Relaxed structures: Mg2PbSnS4

One point defect at a time was put into Mg2PbSnS4: Mg vacancy (site 2 of 2); Sn interstitial. The perfect cell has 32 atoms. Its lattice was held, and the atoms relaxed.

A neutral Mg vacancy (site 2 of 2) in Mg2PbSnS4 (P2/m), 32-atom cell, relaxed in HSE06 (VASP):
{"group": "C2/m", "cell": {"a": 13.52, "b": 15.617, "c": 7.935, "beta": 124.6}, "sites": [["Mg", "2b", 0, 0.5, 0], ["Mg", "4g", 0, 0.2368, 0], ["Mg", "8j", 0.2472, 0.3746, 0.9992], ["Pb", "8j", 0.2476, 0.1246, 0.499], ["S", "4i", 0.2256, 0.5, 0.7495], ["S", "4i", 0.2417, 0.5, 0.2171], ["S", "8j", 0.0086, 0.3881, 0.7649], ["S", "8j", 0.016, 0.1321, 0.7688], ["S", "8j", 0.2308, 0.2518, 0.2051], ["Sn", "2c", 0, 0, 0.5], ["Sn", "2d", 0, 0.5, 0.5], ["Sn", "4h", 0, 0.2457, 0.5]]}

A neutral Mg vacancy (site 2 of 2) in Mg2PbSnS4 (P2/m), 32-atom cell, relaxed in PBEsol (VASP):
{"group": "C2/m", "cell": {"a": 13.446, "b": 15.53, "c": 7.885, "beta": 124.63}, "sites": [["Mg", "2b", 0, 0.5, 0], ["Mg", "4g", 0, 0.2452, 0], ["Mg", "8j", 0.2489, 0.3749, 0.0006], ["Pb", "8j", 0.2454, 0.1244, 0.4942], ["S", "4i", 0.2317, 0.5, 0.7581], ["S", "4i", 0.2424, 0.5, 0.2192], ["S", "8j", 0.0104, 0.3846, 0.7722], ["S", "8j", 0.0144, 0.133, 0.7696], ["S", "8j", 0.2349, 0.2517, 0.2099], ["Sn", "2c", 0, 0, 0.5], ["Sn", "2d", 0, 0.5, 0.5], ["Sn", "4h", 0, 0.2472, 0.5]]}

A neutral Mg vacancy (site 2 of 2) in Mg2PbSnS4 (P2/m), 32-atom cell, relaxed in r2SCAN (VASP):
{"group": "C2/m", "cell": {"a": 13.518, "b": 15.614, "c": 7.958, "beta": 124.48}, "sites": [["Mg", "2b", 0, 0.5, 0], ["Mg", "4g", 0, 0.2394, 0], ["Mg", "8j", 0.2477, 0.3747, 0.9996], ["Pb", "8j", 0.2469, 0.1246, 0.4974], ["S", "4i", 0.2281, 0.5, 0.7524], ["S", "4i", 0.2418, 0.5, 0.2168], ["S", "8j", 0.0095, 0.3867, 0.7687], ["S", "8j", 0.0155, 0.1324, 0.7695], ["S", "8j", 0.2318, 0.2516, 0.2056], ["Sn", "2c", 0, 0, 0.5], ["Sn", "2d", 0, 0.5, 0.5], ["Sn", "4h", 0, 0.2458, 0.5]]}

A neutral Sn interstitial in Mg2PbSnS4 (P2/m), 32-atom cell, relaxed in HSE06 (VASP):
33
Lattice="4.6556 0 6.4256 -2.254 7.8087 6.3733 -2.254 -7.8087 6.3733" pbc="T T T"
Mg -1.06 -1.785 3.228
S -0.091 0.112 4.68
S -0.1 3.749 4.673
S -0.129 -3.366 5.069
Mg -2.051 -0.203 6.303
Sn 1.048 1.93 6.348
Mg -2.061 4.108 6.273
Sn 1.322 -1.747 6.507
Mg 4.567 -0.075 6.604
S -1.224 1.912 7.72
S -1.352 -5.843 7.851
S 2.708 -3.481 8.017
S -1.232 -1.988 8.03
S -1.192 5.885 7.995
S 2.519 3.838 8.229
S 2.597 0.13 8.329
Pb 0.244 -3.95 9.512
Mg -3.349 -2.147 9.52
Pb 0.055 0.024 9.74
Mg 3.451 1.972 9.741
Pb 0.008 3.867 9.731
Sn -3.203 1.755 10.235
S -2.576 -0.576 11.232
S 1.452 -1.981 11.279
S 1.344 5.857 11.28
S 1.475 -5.873 11.538
S 1.481 1.974 11.453
Sn -1.658 2.132 12.546
Sn -0.962 -2.096 12.828
Mg 2.303 -3.823 12.971
Mg 0.821 1.974 13.9
S 0.369 -0.385 14.303
Pb -2.036 0.051 15.901

A neutral Sn interstitial in Mg2PbSnS4 (P2/m), 32-atom cell, relaxed in PBEsol (VASP):
33
Lattice="4.6226 0 6.3878 -2.2415 7.765 6.3383 -2.2415 -7.765 6.3383" pbc="T T T"
Mg -1.062 -1.764 3.21
S -0.064 0.113 4.645
S -0.06 3.746 4.643
S -0.198 -3.371 5.005
Mg -2.032 4.085 6.238
Mg -2.034 -0.201 6.255
Sn 1.113 1.927 6.368
Sn 1.284 -1.735 6.452
Mg 4.518 -0.096 6.556
S -1.223 1.919 7.708
S -1.39 -5.824 7.805
S 2.699 -3.455 7.94
S -1.202 -1.968 7.98
S -1.181 5.849 7.961
S 2.521 0.12 8.241
S 2.482 3.794 8.188
Pb 0.264 -3.962 9.435
Mg -3.33 -2.136 9.504
Pb -0.017 0.038 9.712
Mg 3.445 1.952 9.68
Pb -0.03 3.835 9.697
Sn -3.187 1.841 10.158
S 1.412 -1.974 11.198
S -2.534 -0.542 11.224
S 1.36 5.84 11.196
S 1.48 1.957 11.39
S 1.417 -5.83 11.486
Sn -1.634 2.043 12.5
Sn -0.974 -2.11 12.756
Mg 2.273 -3.788 12.893
Mg 0.822 1.958 13.818
S 0.41 -0.398 14.235
Pb -1.995 0.079 15.785

A neutral Sn interstitial in Mg2PbSnS4 (P2/m), 32-atom cell, relaxed in r2SCAN (VASP):
33
Lattice="4.6831 0 6.4345 -2.2536 7.8068 6.3722 -2.2536 -7.8068 6.3722" pbc="T T T"
Mg -1.057 -1.787 3.23
S -0.088 0.113 4.685
S -0.101 3.749 4.676
S -0.121 -3.364 5.063
Mg -2.054 -0.201 6.306
Sn 1.055 1.932 6.348
Mg -2.063 4.105 6.281
Sn 1.341 -1.747 6.514
Mg 4.596 -0.076 6.611
S -1.226 1.915 7.724
S -1.349 -5.844 7.851
S 2.732 -3.486 8.029
S -1.234 -1.985 8.028
S -1.188 5.881 7.995
S 2.551 3.838 8.236
S 2.627 0.122 8.33
Pb 0.254 -3.951 9.521
Mg -3.348 -2.145 9.521
Pb 0.065 0.027 9.743
Mg 3.483 1.969 9.742
Pb 0.026 3.862 9.731
Sn -3.199 1.764 10.225
S -2.563 -0.576 11.232
S 1.48 -1.98 11.288
S 1.375 5.857 11.293
S 1.492 -5.868 11.545
S 1.514 1.969 11.463
Sn -1.644 2.127 12.541
Sn -0.945 -2.095 12.831
Mg 2.332 -3.821 12.976
Mg 0.833 1.972 13.901
S 0.391 -0.382 14.314
Pb -2.023 0.056 15.906
